Tetragonal MnRuSn4 from first principles

This crystal was built from MnFeSn4 (I422; itself made from MnSn2 by substitution) by replacing Fe by Ru.

Method
The geometry is from PBE (VASP, 500 eV cutoff) under symmetry constraints. Values from the machine-learned potential SevenNet-0 and r2SCAN (VASP) follow a separate relaxation.

Computing times, on virtual CPUs of a shared server
Method | k-points | One run
PBE (VASP) | 9×9×9 | 2.9 min on 6 CPUs
r2SCAN (VASP) | 9×9×9 | 3.4 min on 16 CPUs
SevenNet-0 | n/a | under 1 s on 1 CPU
One run is the wall time to compute the 6-atom cell from scratch, at fixed geometry with those k-points, plus any analysis of its bands, orbitals and charges, which differs between methods.

The density of states is a broadened average over interpolated bands, and can be 20% or more from the value at the Fermi level itself. The formation energy's elemental references include antiferromagnetic fcc Mn. Bulk MnRuSn4 was computed with parallel spins. At its relaxed geometry under PBE, one antiparallel start ends about 45 meV per magnetic atom higher, and no other order was tried.

Properties
Property | PBE | SevenNet-0 | r2SCAN
Formation energy (eV/atom) | −0.084 | −0.118 | n/a
Spin moment per atom (μB) | 0.49 | n/a | 0.56
Volume per atom (Å³) | 20.11 | 20.43 | 19.90
Bulk modulus (GPa) | n/a | 72 | n/a
Density of states at E_F (states/eV per atom) | 0.52 | n/a | 0.43

It has no band gap in PBE, and the states at the Fermi level are mainly Mn d and Ru d.

Stability
At 0 K, SevenNet-0 finds a vibration that is very soft or unstable.

Structure
The crystal is tetragonal (I422). Its primitive cell in JSON:
{"lattice_angstrom": [[-3.3166, 3.3166, 2.7422], [3.3166, -3.3166, 2.7422], [3.3166, 3.3166, -2.7422]], "species": ["Mn", "Ru", "Sn", "Sn", "Sn", "Sn"], "fractional": [[0.0, 0.0, 0.0], [0.5, 0.5, 0.0], [0.4114, 0.9114, 0.8229], [0.0886, 0.5886, 0.1771], [0.5886, 0.4114, 0.5], [0.9114, 0.0886, 0.5]]}